Computed properties of PbGe2Si5 (Cm)

This crystal was derived from Sn3Si5 (Cm; itself made from Si by substitution) by replacing 33.3% of the Sn by Pb in an ordered pattern, then replacing Sn by Ge.

Method
r2SCAN: meta-GGA DFT, gave the structure
HSE06: hybrid DFT, relaxed for itself
PBEsol: plane-wave DFT, relaxed for itself

Computing times, on virtual CPUs of a shared AMD EPYC server
Method | k-points | One run
r2SCAN | 9×9×5 | 2.1 min on 1 CPU
PBEsol | 9×9×5 | 88 s on 1 CPU
r2SCAN+SOC | 9×9×5 | 2.9 min on 2 CPUs
HSE06 | 9×9×5 | 86 s on 8 CPUs
HISS | 9×9×5 | 81 s on 8 CPUs
One run is the wall time to compute the 8-atom cell from scratch, at fixed geometry with those k-points, plus any analysis of its bands, orbitals and charges, which differs between methods.

Spin-orbit coupling is left out of the properties listed below, though the crystal holds Pb. The density of states is a broadened average over interpolated bands, and can be 20% or more from the value at the Fermi level itself.

Properties
Property | r2SCAN | HSE06 | PBEsol
Band gap (eV) | 0.13 | 0.48 | 0.00
Formation energy (eV/atom) | 0.144 | 0.154 | 0.152
Volume per atom (Å³) | 22.79 | 22.75 | 22.65
Bulk modulus (GPa) | n/a | n/a | 73
Density of states at E_F (states/eV per atom) | n/a | n/a | 0.05
Shear modulus (GPa) | n/a | n/a | 46

The hybrid HISS in a DFT program disagrees on the band gap, giving 0.74 eV. The tight-binding model GFN1-xTB has no result, as it failed a test of convergence.

Stability
At 0 K, r2SCAN finds no imaginary vibration at the zone centre. In r2SCAN it is unstable against its elements.

Structure
The crystal is monoclinic (Cm). Its primitive cell in extended XYZ format, in Å:
8
Lattice="6.6528 -2.0007 0.0164 6.6528 2.0007 0.0164 -1.1928 0 6.8449" pbc="T T T"
Si 8.445 0 3.896
Si 7.171 0 5.823
Si 12.119 0 2.194
Si 4.843 0 5.55
Si 5.057 0 0.896
Pb 2.457 0 0.416
Ge 1.146 0 2.724
Ge 10.838 0 4.309